Relaxed structures: Y2ScInN4

One point defect at a time was put into Y2ScInN4: Sc vacancy; Sc-on-Y antisite. The perfect cell has 32 atoms. Its lattice was held, and the atoms relaxed.

A neutral Sc vacancy in Y2ScInN4 (R-3m), 32-atom cell, spin-polarized, relaxed in PBE (VASP):
{"group": "R-3m", "cell": {"a": 6.778, "c": 32.542}, "sites": [["In", "3b", 0, 0, 0.5], ["In", "9d", 0, 0.5, 0.5], ["N", "6c", 0, 0, 0.1241], ["N", "6c", 0, 0, 0.3722], ["N", "18h", 0.0039, 0.5019, 0.1256], ["N", "18h", 0.0245, 0.5122, 0.3749], ["Sc", "9e", 0, 0.5, 0], ["Y", "6c", 0, 0, 0.2483], ["Y", "18h", 0.0049, 0.5024, 0.7472]]}

A neutral Sc-on-Y antisite in Y2ScInN4 (R-3m), 32-atom cell, relaxed in PBE (VASP):
{"group": "R3m", "cell": {"a": 6.778, "c": 32.542}, "sites": [["In", "3a", 0, 0, 0.5003], ["In", "9b", 0.0029, 0.5014, 0.4993], ["N", "3a", 0, 0, 0.1249], ["N", "3a", 0, 0, 0.3728], ["N", "3a", 0, 0, 0.6273], ["N", "3a", 0, 0, 0.8749], ["N", "9b", 0.0028, 0.5014, 0.6277], ["N", "9b", 0.0095, 0.5048, 0.3737], ["N", "9b", 0.1669, 0.3338, 0.208], ["N", "9b", 0.1713, 0.3426, 0.4571], ["Sc", "3a", 0, 0, 0.7485], ["Sc", "3a", 0, 0, 0.9996], ["Sc", "9b", 0.1681, 0.3363, 0.3343], ["Y", "3a", 0, 0, 0.2501], ["Y", "9b", 0.1667, 0.3333, 0.5835], ["Y", "9b", 0.1669, 0.3337, 0.0836]]}
